Relaxed structures: Si2N2O

Biaxial strain was applied to Si2N2O in the (010) plane. Positive strain is tensile. The atoms and the rest of the lattice relaxed, so that the only stress is the imposed one.

Si2N2O (Cmc21), -2.4% biaxial strain in the (010) plane, relaxed in PBEsol (VASP):
{"group": "Cmc2_1", "cell": {"a": 8.716, "b": 5.577, "c": 4.751}, "sites": [["N", "8b", 0.213, 0.1258, 0.8761], ["O", "4a", 0, 0.2235, 0.2979], ["Si", "8b", 0.1766, 0.1512, 0.2286]]}

Si2N2O (Cmc21), -3.6% biaxial strain in the (010) plane, relaxed in PBEsol (VASP):
{"group": "Cmc2_1", "cell": {"a": 8.609, "b": 5.599, "c": 4.692}, "sites": [["N", "8b", 0.2096, 0.1268, 0.8719], ["O", "4a", 0, 0.2307, 0.3063], ["Si", "8b", 0.1762, 0.1517, 0.2286]]}

Si2N2O (Cmc21), -3.6% biaxial strain in the (010) plane, other dimensions held, relaxed in PBEsol (VASP):
{"group": "Cmc2_1", "cell": {"a": 8.609, "b": 5.521, "c": 4.692}, "sites": [["N", "8b", 0.2064, 0.128, 0.8714], ["O", "4a", 0, 0.2402, 0.3077], ["Si", "8b", 0.1749, 0.1543, 0.2284]]}
